Relaxed structures: InGaAl2N4

One point defect at a time was put into InGaAl2N4: Al vacancy; Ga-on-Al antisite; Ga vacancy. The perfect cell has 32 atoms. Its lattice was held, and the atoms relaxed.

InGaAl2N4 (I-42m), relaxed in r2SCAN:
{"group": "I-42m", "cell": {"a": 4.564, "c": 9.059}, "sites": [["Al", "4d", 0, 0.5, 0.25], ["Ga", "2a", 0, 0, 0], ["In", "2b", 0, 0, 0.5], ["N", "8i", 0.2322, 0.2322, 0.8621]]}

A neutral Al vacancy in InGaAl2N4 (I-42m), 32-atom cell, spin-polarized, relaxed in r2SCAN:
{"group": "I-4", "cell": {"a": 6.455, "c": 18.118}, "sites": [["Al", "2b", 0, 0, 0.5], ["Al", "2c", 0, 0.5, 0.25], ["Al", "2d", 0, 0.5, 0.75], ["Al", "4e", 0, 0, 0.2469], ["Al", "4f", 0, 0.5, 0.0064], ["Ga", "8g", 0.2408, 0.7557, 0.628], ["In", "8g", 0.2492, 0.7493, 0.8743], ["N", "8g", 0.0136, 0.7553, 0.6978], ["N", "8g", 0.0173, 0.247, 0.4422], ["N", "8g", 0.0195, 0.7479, 0.1927], ["N", "8g", 0.0214, 0.3041, 0.9335]]}

A neutral Al vacancy in InGaAl2N4 (I-42m), 32-atom cell, spin-polarized, relaxed in PBEsol:
{"group": "I-4", "cell": {"a": 6.46, "c": 18.094}, "sites": [["Al", "2b", 0, 0, 0.5], ["Al", "2c", 0, 0.5, 0.25], ["Al", "2d", 0, 0.5, 0.75], ["Al", "4e", 0, 0, 0.2466], ["Al", "4f", 0, 0.5, 0.0068], ["Ga", "8g", 0.2406, 0.7554, 0.628], ["In", "8g", 0.2488, 0.2505, 0.626], ["N", "8g", 0.0135, 0.7555, 0.6979], ["N", "8g", 0.0173, 0.2467, 0.4419], ["N", "8g", 0.0194, 0.7477, 0.1924], ["N", "8g", 0.0207, 0.3052, 0.9331]]}

A neutral Ga-on-Al antisite in InGaAl2N4 (I-42m), 32-atom cell, relaxed in r2SCAN:
{"group": "I-4", "cell": {"a": 6.455, "c": 18.118}, "sites": [["Al", "2b", 0, 0, 0.5], ["Al", "2c", 0, 0.5, 0.25], ["Al", "2d", 0, 0.5, 0.75], ["Al", "4e", 0, 0, 0.2495], ["Al", "4f", 0, 0.5, 0.0002], ["Ga", "2a", 0, 0, 0], ["Ga", "8g", 0.249, 0.2493, 0.3744], ["In", "8g", 0.2489, 0.7508, 0.3745], ["N", "8g", 0.0177, 0.7496, 0.1938], ["N", "8g", 0.0178, 0.256, 0.9422], ["N", "8g", 0.0178, 0.7508, 0.6946], ["N", "8g", 0.0179, 0.25, 0.4439]]}

A neutral Ga-on-Al antisite in InGaAl2N4 (I-42m), 32-atom cell, relaxed in PBEsol:
{"group": "I-4", "cell": {"a": 6.46, "c": 18.094}, "sites": [["Al", "2b", 0, 0, 0.5], ["Al", "2c", 0, 0.5, 0.25], ["Al", "2d", 0, 0.5, 0.75], ["Al", "4e", 0, 0, 0.2495], ["Al", "4f", 0, 0.5, 0.0002], ["Ga", "2a", 0, 0, 0], ["Ga", "8g", 0.2491, 0.2494, 0.3744], ["In", "8g", 0.2488, 0.7509, 0.3745], ["N", "8g", 0.0175, 0.7495, 0.1937], ["N", "8g", 0.0176, 0.2556, 0.9421], ["N", "8g", 0.0178, 0.25, 0.4437], ["N", "8g", 0.0178, 0.7508, 0.6944]]}

A neutral Ga vacancy in InGaAl2N4 (I-42m), 32-atom cell, spin-polarized, relaxed in r2SCAN:
{"group": "I-4m2", "cell": {"a": 6.455, "c": 18.118}, "sites": [["Al", "16j", 0.2449, 0.2497, 0.3739], ["Ga", "2b", 0, 0, 0.5], ["Ga", "2c", 0, 0.5, 0.25], ["Ga", "2d", 0, 0.5, 0.75], ["In", "4e", 0, 0, 0.247], ["In", "4f", 0, 0.5, 0.0013], ["N", "8i", 0, 0.2314, 0.4311], ["N", "8i", 0, 0.2544, 0.923], ["N", "8i", 0, 0.2641, 0.6828], ["N", "8i", 0, 0.2711, 0.1809]]}

A neutral Ga vacancy in InGaAl2N4 (I-42m), 32-atom cell, spin-polarized, relaxed in PBEsol:
{"group": "I-4m2", "cell": {"a": 6.46, "c": 18.094}, "sites": [["Al", "16j", 0.2453, 0.25, 0.3742], ["Ga", "2b", 0, 0, 0.5], ["Ga", "2c", 0, 0.5, 0.25], ["Ga", "2d", 0, 0.5, 0.75], ["In", "4e", 0, 0, 0.247], ["In", "4f", 0, 0.5, 0.0007], ["N", "8i", 0, 0.2319, 0.4314], ["N", "8i", 0, 0.2537, 0.9233], ["N", "8i", 0, 0.2641, 0.6829], ["N", "8i", 0, 0.2709, 0.1811]]}
